Tetragonal Sc3GeN from first principles

The starting structure is a calculated one, made by putting other elements into a structure from the Materials Project or the Crystallography Open Database and relaxing it with the learned potential PET-OMat.

Our DFT code relaxed the cell in r2SCAN, with our DFT code's soft PAW datasets, plane waves to 500 eV, Gaussian smearing of 0.1 eV. That geometry also served for the hybrid HSE06 (our DFT code). A copy was also relaxed with PBEsol (our DFT code) and the machine-learned potential PET-MAD-S 1.6.

Computing times, on virtual CPUs of a shared AMD EPYC server
Method | k-points | One run
r2SCAN (our DFT code) | 6×6×8 | 69 s on 1 CPU
r2SCAN (VASP) | 6×6×8 | not given
PBEsol (our DFT code) | 6×6×8 | 39 s on 1 CPU
r2SCAN-L (VASP) | 6×6×8 | not given
r2SCAN+SOC (our DFT code) | 6×6×8 | 94 s on 2 CPUs
HSE06 (our DFT code) | 6×6×8 | 99 s on 8 CPUs
PET-MAD-S 1.6 | n/a | under 1 s on 1 CPU
One run is the wall time to compute the 10-atom cell from scratch, at fixed geometry with those k-points, plus any analysis of its bands, orbitals and charges, which differs between methods.

HSE06 tends to make a metal's bands too wide and its moments too large, so a GGA is often nearer to measurement. The density of states is a broadened average over interpolated bands, and can be 20% or more from the value at the Fermi level itself.

data_Sc3GeN
_symmetry_space_group_name_H-M 'P4/mbm'
_symmetry_Int_Tables_number 127
_cell_length_a 6.113
_cell_length_b 6.113
_cell_length_c 4.409
_cell_angle_alpha 90
_cell_angle_beta 90
_cell_angle_gamma 90
loop_
_atom_site_label
_atom_site_fract_x
_atom_site_fract_y
_atom_site_fract_z
N1 0 0 0.5
Sc1 0 0 0
Sc2 0.2894 0.2106 0.5
Ge1 0 0.5 0

Formation energy (eV/atom): r2SCAN gives −1.318, PBEsol gives −1.288, PET-MAD-S 1.6 gives −1.332
Volume per atom (Å³): r2SCAN gives 16.47, PBEsol gives 16.07, PET-MAD-S 1.6 gives 16.36
Bulk modulus (GPa): PBEsol gives 123, PET-MAD-S 1.6 gives 114
Density of states at E_F (states/eV per atom): r2SCAN gives 0.81, HSE06 gives 0.70, PBEsol gives 0.73
Shear modulus (GPa): PBEsol gives 77, PET-MAD-S 1.6 gives 62
Debye temperature from elasticity (K): PBEsol gives 536, PET-MAD-S 1.6 gives 485

It has no band gap in r2SCAN, and the states at the Fermi level are mainly Sc d. It has none in HSE06 either.

At 0 K, PBEsol finds no imaginary vibration at the zone centre.